Relaxed structures: Mg2YPd4Al

In Mg2YPd4Al, one Y atom in 4 was replaced by La, Nd or Er. All runs used one cell of 32 atoms, in which the atoms and the lattice relaxed.

Mg2YPd4Al (R-3m), relaxed in MS-PBEl (VASP):
{"group": "R-3m", "cell": {"a": 4.547, "c": 22.825}, "sites": [["Al", "3b", 0, 0, 0.5], ["Mg", "6c", 0, 0, 0.246], ["Pd", "6c", 0, 0, 0.1298], ["Pd", "6c", 0, 0, 0.39], ["Y", "3a", 0, 0, 0]]}

Mg2YPd4Al (R-3m), relaxed in r2SCAN+SOC (our DFT code):
{"group": "R-3m", "cell": {"a": 4.542, "c": 22.702}, "sites": [["Al", "3b", 0, 0, 0.5], ["Mg", "6c", 0, 0, 0.2455], ["Pd", "6c", 0, 0, 0.1295], ["Pd", "6c", 0, 0, 0.3892], ["Y", "3a", 0, 0, 0]]}

Mg2YPd4Al (R-3m), relaxed in HSE06 (our DFT code):
{"group": "R-3m", "cell": {"a": 4.563, "c": 22.629}, "sites": [["Al", "3b", 0, 0, 0.5], ["Mg", "6c", 0, 0, 0.2457], ["Pd", "6c", 0, 0, 0.1293], ["Pd", "6c", 0, 0, 0.3892], ["Y", "3a", 0, 0, 0]]}

Mg2YPd4Al (R-3m), relaxed in HSEsol (our DFT code):
{"group": "R-3m", "cell": {"a": 4.523, "c": 22.38}, "sites": [["Al", "3b", 0, 0, 0.5], ["Mg", "6c", 0, 0, 0.2461], ["Pd", "6c", 0, 0, 0.1293], ["Pd", "6c", 0, 0, 0.3885], ["Y", "3a", 0, 0, 0]]}

La substituting for Y in Mg2YPd4Al (R-3m), 1 in 4, relaxed in r2SCAN (our DFT code):
{"group": "R-3m", "cell": {"a": 9.071, "c": 23.217}, "sites": [["Al", "3b", 0, 0, 0.5], ["Al", "9d", 0, 0.5, 0.5], ["La", "3a", 0, 0, 0], ["Mg", "6c", 0, 0, 0.2451], ["Mg", "18h", 0.0034, 0.5017, 0.2428], ["Pd", "6c", 0, 0, 0.1315], ["Pd", "6c", 0, 0, 0.3912], ["Pd", "18h", 0.0002, 0.5001, 0.1292], ["Pd", "18h", 0.0039, 0.5019, 0.393], ["Y", "9e", 0, 0.5, 0]]}

La substituting for Y in Mg2YPd4Al (R-3m), 1 in 4, relaxed in PBEsol (our DFT code):
{"group": "R-3m", "cell": {"a": 9.048, "c": 22.815}, "sites": [["Al", "3b", 0, 0, 0.5], ["Al", "9d", 0, 0.5, 0.5], ["La", "3a", 0, 0, 0], ["Mg", "6c", 0, 0, 0.2466], ["Mg", "18h", 0.0033, 0.5017, 0.2449], ["Pd", "6c", 0, 0, 0.131], ["Pd", "6c", 0, 0, 0.3894], ["Pd", "18h", 0.0001, 0.5001, 0.1292], ["Pd", "18h", 0.0038, 0.5019, 0.3911], ["Y", "9e", 0, 0.5, 0]]}

La substituting for Y in Mg2YPd4Al (R-3m), 1 in 4, relaxed in MS-PBEl (VASP):
{"group": "R-3m", "cell": {"a": 9.072, "c": 23.333}, "sites": [["Al", "3b", 0, 0, 0.5], ["Al", "9d", 0, 0.5, 0.5], ["La", "3a", 0, 0, 0], ["Mg", "6c", 0, 0, 0.2454], ["Mg", "18h", 0.0028, 0.5014, 0.2435], ["Pd", "6c", 0, 0, 0.1315], ["Pd", "6c", 0, 0, 0.392], ["Pd", "18h", 0, 0.5, 0.1295], ["Pd", "18h", 0.003, 0.5015, 0.3936], ["Y", "9e", 0, 0.5, 0]]}

La substituting for Y in Mg2YPd4Al (R-3m), 1 in 4, relaxed in r2SCAN+SOC (our DFT code):
{"group": "R-3m", "cell": {"a": 9.068, "c": 23.227}, "sites": [["Al", "3b", 0, 0, 0.5], ["Al", "9d", 0, 0.5, 0.5], ["La", "3a", 0, 0, 0], ["Mg", "6c", 0, 0, 0.245], ["Mg", "18h", 0.0033, 0.5017, 0.2428], ["Pd", "6c", 0, 0, 0.1315], ["Pd", "6c", 0, 0, 0.3911], ["Pd", "18h", 0.0002, 0.5001, 0.1291], ["Pd", "18h", 0.0039, 0.5019, 0.393], ["Y", "9e", 0, 0.5, 0]]}

La substituting for Y in Mg2YPd4Al (R-3m), 1 in 4, relaxed in HSE06 (our DFT code):
{"group": "R-3m", "cell": {"a": 9.126, "c": 23.043}, "sites": [["Al", "3b", 0, 0, 0.5], ["Al", "9d", 0, 0.5, 0.5], ["La", "3a", 0, 0, 0], ["Mg", "6c", 0, 0, 0.2453], ["Mg", "18h", 0.0034, 0.5017, 0.2433], ["Pd", "6c", 0, 0, 0.1311], ["Pd", "6c", 0, 0, 0.3906], ["Pd", "18h", 0.0003, 0.5002, 0.1289], ["Pd", "18h", 0.0044, 0.5022, 0.3924], ["Y", "9e", 0, 0.5, 0]]}

La substituting for Y in Mg2YPd4Al (R-3m), 1 in 4, relaxed in HSEsol (our DFT code):
{"group": "R-3m", "cell": {"a": 9.049, "c": 22.762}, "sites": [["Al", "3b", 0, 0, 0.5], ["Al", "9d", 0, 0.5, 0.5], ["La", "3a", 0, 0, 0], ["Mg", "6c", 0, 0, 0.2457], ["Mg", "18h", 0.0034, 0.5017, 0.2439], ["Pd", "6c", 0, 0, 0.1309], ["Pd", "6c", 0, 0, 0.3898], ["Pd", "18h", 0.0004, 0.5002, 0.1289], ["Pd", "18h", 0.0044, 0.5022, 0.3917], ["Y", "9e", 0, 0.5, 0]]}
